Relaxed structures: TiCo2Al

A uniaxial stress strained TiCo2Al along [001]. Positive strain is tensile. The atoms and the rest of the lattice relaxed, so that the only stress is the imposed one.

TiCo2Al (P4/mmm), relaxed in PBE (VASP):
{"group": "P4/mmm", "cell": {"a": 2.961, "c": 5.658}, "sites": [["Al", "1a", 0, 0, 0], ["Co", "2h", 0.5, 0.5, 0.251], ["Ti", "1b", 0, 0, 0.5]]}

TiCo2Al (P4/mmm), relaxed in LDA (CP2K):
{"group": "P4/mmm", "cell": {"a": 2.893, "c": 5.543}, "sites": [["Al", "1a", 0, 0, 0], ["Co", "2h", 0.5, 0.5, 0.2508], ["Ti", "1b", 0, 0, 0.5]]}

TiCo2Al (P4/mmm), -0.8% uniaxial strain along [001], relaxed in PBEsol (GPAW):
{"group": "P4/mmm", "cell": {"a": 2.938, "c": 5.564}, "sites": [["Al", "1a", 0, 0, 0], ["Co", "2h", 0.5, 0.5, 0.251], ["Ti", "1b", 0, 0, 0.5]]}

TiCo2Al (P4/mmm), -0.8% uniaxial strain along [001], relaxed in LDA (CP2K):
{"group": "P4/mmm", "cell": {"a": 2.901, "c": 5.499}, "sites": [["Al", "1a", 0, 0, 0], ["Co", "2h", 0.5, 0.5, 0.2504], ["Ti", "1b", 0, 0, 0.5]]}

TiCo2Al (P4/mmm), -1.6% uniaxial strain along [001], relaxed in PBEsol (GPAW):
{"group": "P4/mmm", "cell": {"a": 2.945, "c": 5.519}, "sites": [["Al", "1a", 0, 0, 0], ["Co", "2h", 0.5, 0.5, 0.2506], ["Ti", "1b", 0, 0, 0.5]]}

TiCo2Al (P4/mmm), -1.6% uniaxial strain along [001], relaxed in LDA (CP2K):
{"group": "P4/mmm", "cell": {"a": 2.907, "c": 5.455}, "sites": [["Al", "1a", 0, 0, 0], ["Co", "2h", 0.5, 0.5, 0.25], ["Ti", "1b", 0, 0, 0.5]]}

TiCo2Al (P4/mmm), -2.4% uniaxial strain along [001], relaxed in PBEsol (GPAW):
{"group": "P4/mmm", "cell": {"a": 2.951, "c": 5.474}, "sites": [["Al", "1a", 0, 0, 0], ["Co", "2h", 0.5, 0.5, 0.2501], ["Ti", "1b", 0, 0, 0.5]]}

TiCo2Al (P4/mmm), -2.4% uniaxial strain along [001], relaxed in PBE (VASP):
{"group": "P4/mmm", "cell": {"a": 2.981, "c": 5.523}, "sites": [["Al", "1a", 0, 0, 0], ["Co", "2h", 0.5, 0.5, 0.2496], ["Ti", "1b", 0, 0, 0.5]]}

TiCo2Al (P4/mmm), -2.4% uniaxial strain along [001], relaxed in LDA (CP2K):
{"group": "P4/mmm", "cell": {"a": 2.914, "c": 5.41}, "sites": [["Al", "1a", 0, 0, 0], ["Co", "2h", 0.5, 0.5, 0.2495], ["Ti", "1b", 0, 0, 0.5]]}

TiCo2Al (P4/mmm), -2.4% uniaxial strain along [001], other dimensions held, relaxed in PBEsol (GPAW):
{"group": "P4/mmm", "cell": {"a": 2.931, "c": 5.474}, "sites": [["Al", "1a", 0, 0, 0], ["Co", "2h", 0.5, 0.5, 0.2501], ["Ti", "1b", 0, 0, 0.5]]}

TiCo2Al (P4/mmm), -2.4% uniaxial strain along [001], other dimensions held, relaxed in LDA (CP2K):
{"group": "P4/mmm", "cell": {"a": 2.893, "c": 5.41}, "sites": [["Al", "1a", 0, 0, 0], ["Co", "2h", 0.5, 0.5, 0.2495], ["Ti", "1b", 0, 0, 0.5]]}
